Relaxed structures: Ga3Al2N2As3

A uniaxial stress strained Ga3Al2N2As3 along [0001]. Positive strain is tensile. Indices refer to the conventional cell of the ordered crystal (R3m). The atoms and the rest of the lattice relaxed, so that the only stress is the imposed one.

Ga3Al2N2As3 (R3m), -0.75% uniaxial strain along [0001], relaxed in PBE (VASP):
{"group": "R3m", "cell": {"a": 3.716, "c": 45.875}, "sites": [["Al", "3a", 0, 0, 0.8043], ["Al", "3a", 0, 0, 0.9871], ["As", "3a", 0, 0, 0.0408], ["As", "3a", 0, 0, 0.4491], ["As", "3a", 0, 0, 0.8576], ["Ga", "3a", 0, 0, 0.2137], ["Ga", "3a", 0, 0, 0.396], ["Ga", "3a", 0, 0, 0.601], ["N", "3a", 0, 0, 0.2564], ["N", "3a", 0, 0, 0.644]]}

Ga3Al2N2As3 (R3m), -1.5% uniaxial strain along [0001], relaxed in PBE (VASP):
{"group": "R3m", "cell": {"a": 3.723, "c": 45.529}, "sites": [["Al", "3a", 0, 0, 0.0129], ["Al", "3a", 0, 0, 0.1958], ["As", "3a", 0, 0, 0.1424], ["As", "3a", 0, 0, 0.5508], ["As", "3a", 0, 0, 0.9591], ["Ga", "3a", 0, 0, 0.399], ["Ga", "3a", 0, 0, 0.6041], ["Ga", "3a", 0, 0, 0.7864], ["N", "3a", 0, 0, 0.3559], ["N", "3a", 0, 0, 0.7435]]}

Ga3Al2N2As3 (R3m), -2.25% uniaxial strain along [0001], relaxed in PBE (VASP):
{"group": "R3m", "cell": {"a": 3.731, "c": 45.182}, "sites": [["Al", "3a", 0, 0, 0.013], ["Al", "3a", 0, 0, 0.1959], ["As", "3a", 0, 0, 0.1423], ["As", "3a", 0, 0, 0.5507], ["As", "3a", 0, 0, 0.9591], ["Ga", "3a", 0, 0, 0.3991], ["Ga", "3a", 0, 0, 0.6043], ["Ga", "3a", 0, 0, 0.7865], ["N", "3a", 0, 0, 0.3558], ["N", "3a", 0, 0, 0.7434]]}

Ga3Al2N2As3 (R3m), -2.25% uniaxial strain along [0001], other dimensions held, relaxed in PBE (VASP):
{"group": "R3m", "cell": {"a": 3.709, "c": 45.182}, "sites": [["Al", "3a", 0, 0, 0.013], ["Al", "3a", 0, 0, 0.1958], ["As", "3a", 0, 0, 0.1424], ["As", "3a", 0, 0, 0.5508], ["As", "3a", 0, 0, 0.9592], ["Ga", "3a", 0, 0, 0.3991], ["Ga", "3a", 0, 0, 0.6042], ["Ga", "3a", 0, 0, 0.7864], ["N", "3a", 0, 0, 0.3558], ["N", "3a", 0, 0, 0.7433]]}
